Relaxed structures: CuCrO2

Biaxial strain was applied to CuCrO2 in the (001) plane. Positive strain is tensile. The atoms and the rest of the lattice relaxed, so that the only stress is the imposed one.

CuCrO2 (C2/m), -1% biaxial strain in the (001) plane, spin-polarized, relaxed in PBEsol (VASP):
{"group": "C2/m", "cell": {"a": 4.881, "b": 2.929, "c": 5.991, "beta": 104.8}, "sites": [["Cr", "2d", 0, 0.5, 0.5], ["Cu", "2a", 0, 0, 0], ["O", "4i", 0.1028, 0, 0.318]]}

CuCrO2 (C2/m), -0.5% biaxial strain in the (001) plane, spin-polarized, relaxed in PBEsol (VASP):
{"group": "C2/m", "cell": {"a": 4.906, "b": 2.944, "c": 5.976, "beta": 104.95}, "sites": [["Cr", "2d", 0, 0.5, 0.5], ["Cu", "2a", 0, 0, 0], ["O", "4i", 0.103, 0, 0.3187]]}

CuCrO2 (C2/m), +0.5% biaxial strain in the (001) plane, spin-polarized, relaxed in PBEsol (VASP):
{"group": "C2/m", "cell": {"a": 4.955, "b": 2.973, "c": 5.948, "beta": 105.23}, "sites": [["Cr", "2d", 0, 0.5, 0.5], ["Cu", "2a", 0, 0, 0], ["O", "4i", 0.1037, 0, 0.3203]]}

CuCrO2 (C2/m), +1% biaxial strain in the (001) plane, spin-polarized, relaxed in PBEsol (VASP):
{"group": "C2/m", "cell": {"a": 4.98, "b": 2.988, "c": 5.934, "beta": 105.4}, "sites": [["Cr", "2d", 0, 0.5, 0.5], ["Cu", "2a", 0, 0, 0], ["O", "4i", 0.1039, 0, 0.321]]}

CuCrO2 (C2/m), +1% biaxial strain in the (001) plane, other dimensions held, spin-polarized, relaxed in PBEsol (VASP):
{"group": "C2/m", "cell": {"a": 4.98, "b": 2.988, "c": 5.966, "beta": 105.23}, "sites": [["Cr", "2d", 0, 0.5, 0.5], ["Cu", "2a", 0, 0, 0], ["O", "4i", 0.1041, 0, 0.3207]]}
